Crystal record: YSc2Al2N5 (I4mm)

YSc2Al2N5 was built from YSc2In2N5 (I4mm; itself made from ScN by substitution) by replacing In by Al.

How was it computed?
Structure relaxed by PBEsol in the program Quantum ESPRESSO. Relaxed separately: the machine-learned potential PET-MAD-S 1.6 and LDA (VASP).

Computing times, on virtual CPUs of a shared server
Method | k-points | One run
PBEsol (Quantum ESPRESSO) | 7×7×7 | 2.9 min on 6 CPUs
LDA (VASP) | 7×7×7 | not given
revTPSS (VASP) | 7×7×7 | not given
PET-MAD-S 1.6 | n/a | under 1 s on 1 CPU
One run is the wall time to compute the 10-atom cell from scratch, at fixed geometry with those k-points, plus any analysis of its bands, orbitals and charges, which differs between methods.

A machine-learned potential finds that this structure, once disturbed, distorts and gains at least 22 meV per atom.

Where are the atoms?
data_YSc2Al2N5
_symmetry_space_group_name_H-M 'I4mm'
_symmetry_Int_Tables_number 107
_cell_length_a 3.135
_cell_length_b 3.135
_cell_length_c 22.411
_cell_angle_alpha 90
_cell_angle_beta 90
_cell_angle_gamma 90
loop_
_atom_site_label
_atom_site_fract_x
_atom_site_fract_y
_atom_site_fract_z
N1 0 0 0.1122
N2 0 0 0.703
N3 0 0 0.2987
N4 0 0 0.8935
N5 0 0 0.5077
Sc1 0 0 0.6061
Sc2 0 0 0.7949
Y1 0 0 0.9971
Al1 0 0 0.1999
Al2 0 0 0.3868

Y has 6 N at 2.23 to 2.58 Å; Sc has 6 N at 2.06 to 2.22 Å.

What is known of its stability?
At 0 K, PET-MAD-S 1.6 finds it unstable, with imaginary vibration at the zone centre (down to 184i cm⁻¹).

What does the calculation predict?
Property | Method and value
Band gap (eV) | PBEsol gives 0.36, LDA gives 0.25
Formation energy (eV/atom) | PBEsol gives −1.543, PET-MAD-S 1.6 gives −1.628, LDA gives −1.746
Volume per atom (Å³) | PBEsol gives 11.01, PET-MAD-S 1.6 gives 11.22, LDA gives 10.80

In PBEsol the gap is nearly direct; the valence edge is mainly N p; the conduction edge is mainly Sc d and Y d.